Relaxed structures: SnGeSi4N8

Biaxial strain was applied to SnGeSi4N8 in the (001) plane. Positive strain is tensile. Indices refer to the conventional cell of the ordered crystal (Pm). The atoms and the rest of the lattice relaxed, so that the only stress is the imposed one.

SnGeSi4N8 (Pm), -1.5% biaxial strain in the (001) plane, relaxed in PBE (VASP):
{"group": "Pm", "cell": {"a": 7.827, "b": 2.994, "c": 7.998, "beta": 118.97}, "sites": [["Ge", "1b", 0.5876, 0.5, 0.8325], ["N", "1a", 0.06, 0, 0.7335], ["N", "1a", 0.2993, 0, 0.3295], ["N", "1a", 0.6578, 0, 0.2995], ["N", "1a", 0.6913, 0, 0.979], ["N", "1b", 0.3208, 0.5, 0.6643], ["N", "1b", 0.3331, 0.5, 0.0358], ["N", "1b", 0.6462, 0.5, 0.6417], ["N", "1b", 0.9751, 0.5, 0.3034], ["Si", "1a", 0.4029, 0, 0.1725], ["Si", "1a", 0.8329, 0, 0.2262], ["Si", "1b", 0.1875, 0.5, 0.7858], ["Si", "1b", 0.2377, 0.5, 0.4126], ["Sn", "1a", 0.7679, 0, 0.5836]]}

SnGeSi4N8 (Pm), +1.5% biaxial strain in the (001) plane, relaxed in PBE (VASP):
{"group": "Pm", "cell": {"a": 7.909, "b": 3.085, "c": 7.959, "beta": 118.91}, "sites": [["Ge", "1b", 0.5852, 0.5, 0.7528], ["N", "1a", 0.0678, 0, 0.3472], ["N", "1a", 0.2922, 0, 0.9695], ["N", "1a", 0.6588, 0, 0.3513], ["N", "1a", 0.6754, 0, 0.6971], ["N", "1b", 0.3215, 0.5, 0.664], ["N", "1b", 0.3339, 0.5, 0.2979], ["N", "1b", 0.6731, 0.5, 0.0073], ["N", "1b", 0.9672, 0.5, 0.6694], ["Si", "1a", 0.4035, 0, 0.2305], ["Si", "1a", 0.8263, 0, 0.5962], ["Si", "1b", 0.1914, 0.5, 0.4134], ["Si", "1b", 0.2259, 0.5, 0.8259], ["Sn", "1a", 0.7778, 0, 0.1774]]}

SnGeSi4N8 (Pm), +3% biaxial strain in the (001) plane, relaxed in PBE (VASP):
{"group": "Pm", "cell": {"a": 7.844, "b": 3.13, "c": 7.935, "beta": 117.52}, "sites": [["Ge", "1b", 0.5843, 0.5, 0.7523], ["N", "1a", 0.0707, 0, 0.3563], ["N", "1a", 0.2878, 0, 0.9699], ["N", "1a", 0.6588, 0, 0.3475], ["N", "1a", 0.6666, 0, 0.6893], ["N", "1b", 0.3214, 0.5, 0.668], ["N", "1b", 0.3339, 0.5, 0.2984], ["N", "1b", 0.6915, 0.5, 0.0077], ["N", "1b", 0.9629, 0.5, 0.6683], ["Si", "1a", 0.4031, 0, 0.2306], ["Si", "1a", 0.8228, 0, 0.5913], ["Si", "1b", 0.1928, 0.5, 0.4192], ["Si", "1b", 0.2196, 0.5, 0.8267], ["Sn", "1a", 0.7838, 0, 0.1745]]}

SnGeSi4N8 (Pm), +3% biaxial strain in the (001) plane, other dimensions held, relaxed in PBE (VASP):
{"group": "Pm", "cell": {"a": 8.033, "b": 3.13, "c": 8.038, "beta": 118.78}, "sites": [["Ge", "1b", 0.5843, 0.5, 0.7549], ["N", "1a", 0.0705, 0, 0.3483], ["N", "1a", 0.2908, 0, 0.9678], ["N", "1a", 0.6581, 0, 0.3503], ["N", "1a", 0.6703, 0, 0.6945], ["N", "1b", 0.3214, 0.5, 0.6648], ["N", "1b", 0.3346, 0.5, 0.2973], ["N", "1b", 0.6839, 0.5, 0.0105], ["N", "1b", 0.9639, 0.5, 0.6693], ["Si", "1a", 0.4037, 0, 0.2296], ["Si", "1a", 0.822, 0, 0.5958], ["Si", "1b", 0.1933, 0.5, 0.4137], ["Si", "1b", 0.2221, 0.5, 0.8236], ["Sn", "1a", 0.7811, 0, 0.1796]]}
